Relaxed structures: TiPtGe

The amount of Bi in TiPtGe was varied, by putting it in place of one Pt atom in cells of 24 and 12 atoms. In each cell the atoms and the lattice relaxed.

Bi substituting for Pt in TiPtGe (F-43m), 12.5% Bi, spin-polarized, relaxed in r2SCAN:
{"group": "F-43m", "cell": {"a": 12.127}, "sites": [["Bi", "4d", 0.25, 0.25, 0.75], ["Ge", "16e", 0.1111, 0.1111, 0.8889], ["Ge", "16e", 0.1268, 0.1268, 0.3732], ["Pt", "4c", 0.25, 0.25, 0.25], ["Pt", "24f", 0, 0, 0.2517], ["Ti", "16e", 0.1132, 0.1132, 0.6132], ["Ti", "16e", 0.1255, 0.1255, 0.1255]]}

Bi substituting for Pt in TiPtGe (F-43m), 12.5% Bi, spin-polarized, relaxed in PBEsol:
{"group": "F-43m", "cell": {"a": 12.064}, "sites": [["Bi", "4d", 0.25, 0.25, 0.75], ["Ge", "16e", 0.1101, 0.1101, 0.8899], ["Ge", "16e", 0.1268, 0.1268, 0.3732], ["Pt", "4c", 0.25, 0.25, 0.25], ["Pt", "24f", 0, 0, 0.2523], ["Ti", "16e", 0.113, 0.113, 0.613], ["Ti", "16e", 0.1257, 0.1257, 0.1257]]}

Bi substituting for Pt in TiPtGe (F-43m), 25% Bi, spin-polarized, relaxed in r2SCAN:
{"group": "P-43m", "cell": {"a": 6.193}, "sites": [["Bi", "1b", 0.5, 0.5, 0.5], ["Ge", "4e", 0.2257, 0.2257, 0.2257], ["Pt", "3d", 0, 0, 0.5], ["Ti", "4e", 0.2258, 0.2258, 0.7742]]}

Bi substituting for Pt in TiPtGe (F-43m), 25% Bi, spin-polarized, relaxed in PBEsol:
{"group": "P-43m", "cell": {"a": 6.148}, "sites": [["Bi", "1b", 0.5, 0.5, 0.5], ["Ge", "4e", 0.2243, 0.2243, 0.2243], ["Pt", "3d", 0, 0, 0.5], ["Ti", "4e", 0.2294, 0.2294, 0.7706]]}
